Relaxed structures: LaH3O3

In LaH3O3, a fraction x of the La atoms was replaced by Y. Every composition used one cell of 14 atoms with 2 of these sites, and the atoms and the lattice relaxed.

LaH3O3 (P63/m), relaxed in LDA (VASP):
{"group": "P6_3/m", "cell": {"a": 6.38, "c": 3.747}, "sites": [["H", "6h", 0.129, 0.8533, 0.75], ["La", "2c", "1/3", "2/3", 0.25], ["O", "6h", 0.0801, 0.3851, 0.75]]}

YH3O3 (P63/m), relaxed in LDA (VASP):
{"group": "P6_3/m", "cell": {"a": 6.133, "c": 3.454}, "sites": [["H", "6h", 0.1253, 0.8484, 0.75], ["O", "6h", 0.0828, 0.3911, 0.75], ["Y", "2c", "1/3", "2/3", 0.25]]}
